Relaxed structures: Zr2WTiTe8

In Zr2WTiTe8, a fraction x of the Zr atoms was replaced by Hf. Every composition used one cell of 12 atoms with 2 of these sites, and the atoms and the lattice relaxed.

HfZrWTiTe8 (C2), relaxed in rev-vdW-DF2 (VASP):
{"group": "C2", "cell": {"a": 13.304, "b": 7.572, "c": 6.533, "beta": 90.28}, "sites": [["Hf", "2b", 0, 0.2459, 0.5], ["Te", "4c", 0.1311, 0.2488, 0.158], ["Te", "4c", 0.1336, 0.7507, 0.1569], ["Te", "4c", 0.1354, 0.4985, 0.6755], ["Te", "4c", 0.1386, 0.0016, 0.6778], ["Ti", "2a", 0, 0.5025, 0], ["W", "2a", 0, 0.9951, 0], ["Zr", "2b", 0, 0.7575, 0.5]]}

Hf2WTiTe8 (C2/m), relaxed in rev-vdW-DF2 (VASP):
{"group": "C2/m", "cell": {"a": 13.322, "b": 7.569, "c": 6.531, "beta": 90.28}, "sites": [["Hf", "4h", 0, 0.2443, 0.5], ["Te", "4i", 0.1344, 0.5, 0.6744], ["Te", "4i", 0.1376, 0, 0.6768], ["Te", "8j", 0.1319, 0.249, 0.1585], ["Ti", "2b", 0, 0.5, 0], ["W", "2a", 0, 0, 0]]}
